Computed properties of CsRbC2N2 (Pm)

This crystal was derived from KCN (Cm) by replacing K by Cs, then making a 1 + 1 superlattice of Cs and Rb (11-20) planes.

HSE06: hybrid DFT (VASP), gave the structure
r2SCAN: meta-GGA DFT (VASP), relaxed for itself
SevenNet-l3i5: machine-learned potential, relaxed for itself

Computing times, on virtual CPUs of a shared Intel Xeon server
Method | k-points | One run
HSE06 (VASP) | 3×2×2 | not given
r2SCAN (VASP) | 6×5×4 | not given
TPSS (Quantum ESPRESSO) | 6×5×4 | 3.1 min on 6 CPUs
mTASK (VASP) | 6×5×4 | not given
DD-PBE0 (VASP) | 4×3×2 | not given
HSE06+BSE (VASP) | 5×4×3 | not given
SevenNet-l3i5 | n/a | under 1 s on 1 CPU
One run is the wall time to compute the 6-atom cell from scratch, at fixed geometry with those k-points, plus any analysis of its bands, orbitals and charges, which differs between methods. One run of DD-PBE0 (VASP) leaves out the run for its permittivity. Semilocal runs correct the energies, forces and stresses of HSE06 (VASP) for a coarse k-mesh, and a single run's time leaves them out. The time of a method with +BSE in its name includes its semilocal bands and screening, but not the run whose gap it borrows.

The formation energy's elemental references include diamond-cubic C. Optical values are for the mean permittivity over polarisations, from direct transitions, broadened by 0.1 eV or more, and lack excitons, local fields and phonons. They have a k-mesh of their own (12×10×8), which can leave them a few per cent off. For HSE06 they come from its own bands, often on a coarser mesh. The onset of absorption is not the band gap. In tests on known crystals, it was typically 23% too low in PBEsol and 8% too low in r2SCAN, but 9% too high with the hybrid HSE06. In tests on transparent crystals, the index at 589 nm was typically 11% too high in PBEsol and 6% too high in r2SCAN, and 3 or 4% off with the hybrid HSE06. The HSE06 k-mesh is coarse, which can put its gap about 0.1 eV off.

data_CsRbC2N2
_symmetry_space_group_name_H-M 'Pm'
_symmetry_Int_Tables_number 6
_cell_length_a 4.193
_cell_length_b 5.746
_cell_length_c 6.109
_cell_angle_alpha 90
_cell_angle_beta 94.9
_cell_angle_gamma 90
loop_
_atom_site_label
_atom_site_fract_x
_atom_site_fract_y
_atom_site_fract_z
C1 0.5772 0 0.4428
C2 0.5889 0.5 0.9503
N1 0.4501 0 0.6065
N2 0.4137 0.5 0.0897
Rb1 0.0271 0 0.0058
Cs1 0.0186 0.5 0.5097

Property | HSE06 | r2SCAN | SevenNet-l3i5
Band gap (eV) | 6.30 | 5.16 | n/a
Formation energy (eV/atom) | −0.280 | −0.418 | −0.298
Volume per atom (Å³) | 24.44 | 23.67 | 24.36
Onset of strong absorption (10 per μm), in eV | 7.46 | 6.33 | n/a
Reflectance at 589 nm (%) | 4.8 | 5.8 | n/a
Refractive index at 589 nm | 1.56 | 1.63 | n/a

In HSE06 the gap is indirect. The hybrid DD-PBE0 in the program VASP disagrees on the band gap, giving 8.62 eV. Local-orbital PBEsol+D3 in the program SIESTA has no result, as its relaxation didn't settle in 14 steps. Excitons were added by the Bethe-Salpeter equation (HSE06+BSE, in VASP), on PBEsol bands moved rigidly to the gap of HSE06. A supercell's folded zone can make an indirect gap and its exciton count as direct. In tests, such excitons' binding energies lay up to 35% above those of published calculations. The ions are held still. In a polar crystal their screening weakens the real binding, at times severalfold if it is well under 1 eV. The equation's k-mesh and limited bands can put its refractive index 5% off, or 10% near the absorption edge. HSE06's gap is often 1 to 3 eV too narrow in a wide-gap crystal, and about 1 eV in a thin film, which puts the excitons too low by as much, and an index up to 15% too high. In HSE06+BSE, the lowest direct exciton's binding energy is 2.57 eV, the lowest bright exciton's energy is 4.53 eV, the onset of strong absorption is 4.48 eV and the mean refractive index at 589 nm is 1.68. The binding energy counts from the smallest direct gap, and that exciton is dark or weak.

At 0 K, PBEsol in the program VASP finds it unstable against strain.